Relaxed structures: NdFeSi3

In NdFeSi3, a fraction x of the Nd atoms was replaced by La. Every composition used one cell of 10 atoms with 2 of these sites, and the atoms and the lattice relaxed.

NdFeSi3 (Fmm2), spin-polarized, relaxed in PBEsol (our DFT code) (doubtful):
{"group": "Fmm2", "cell": {"a": 5.709, "b": 5.723, "c": 9.639}, "sites": [["Fe", "4a", 0, 0, 0.3443], ["Nd", "4a", 0, 0, 0.0011], ["Si", "4a", 0, 0, 0.5732], ["Si", "8b", 0.25, 0.25, 0.2441]]}

NdFeSi3 (Fmm2), spin-polarized, relaxed in r2SCAN (our DFT code):
{"group": "Fmm2", "cell": {"a": 5.779, "b": 5.791, "c": 9.732}, "sites": [["Fe", "4a", 0, 0, 0.3427], ["Nd", "4a", 0, 0, 0.0032], ["Si", "4a", 0, 0, 0.5703], ["Si", "8b", 0.25, 0.25, 0.2453]]}

LaFeSi3 (Fmm2), relaxed in PBEsol (our DFT code) (doubtful):
{"group": "Fmm2", "cell": {"a": 5.849, "b": 5.85, "c": 9.676}, "sites": [["Fe", "4a", 0, 0, 0.3425], ["La", "4a", 0, 0, 0.0004], ["Si", "4a", 0, 0, 0.5734], ["Si", "8b", 0.25, 0.25, 0.2453]]}

LaFeSi3 (started in Fmm2), relaxed in rev-vdW-DF2+U (VASP):
{"group": "I4mm", "cell": {"a": 4.177, "c": 9.728}, "sites": [["Fe", "2a", 0, 0, 0.6576], ["La", "2a", 0, 0, 0.9998], ["Si", "2a", 0, 0, 0.4265], ["Si", "4b", 0, 0.5, 0.2546]]}

LaFeSi3 (Fmm2), relaxed in BEEF-vdW (VASP):
{"group": "Fmm2", "cell": {"a": 5.91, "b": 5.913, "c": 9.747}, "sites": [["Fe", "4a", 0, 0, 0.3434], ["La", "4a", 0, 0, 0.9989], ["Si", "4a", 0, 0, 0.5766], ["Si", "8b", 0.25, 0.25, 0.2439]]}

LaFeSi3 (Fmm2), relaxed in r2SCAN (our DFT code):
{"group": "Fmm2", "cell": {"a": 5.895, "b": 5.897, "c": 9.753}, "sites": [["Fe", "4a", 0, 0, 0.6579], ["La", "4a", 0, 0, 0.9989], ["Si", "4a", 0, 0, 0.427], ["Si", "8b", 0.25, 0.25, 0.2547]]}

LaFeSi3 (started in Fmm2), relaxed in r2SCAN-L (VASP):
{"group": "I4mm", "cell": {"a": 4.181, "c": 9.728}, "sites": [["Fe", "2a", 0, 0, 0.6577], ["La", "2a", 0, 0, 0.9992], ["Si", "2a", 0, 0, 0.4259], ["Si", "4b", 0, 0.5, 0.2552]]}

LaFeSi3 (started in Fmm2), relaxed in HSE06 (our DFT code):
{"group": "I4mm", "cell": {"a": 4.141, "c": 9.721}, "sites": [["Fe", "2a", 0, 0, 0.341], ["La", "2a", 0, 0, 0.0023], ["Si", "2a", 0, 0, 0.5693], ["Si", "4b", 0, 0.5, 0.2471]]}
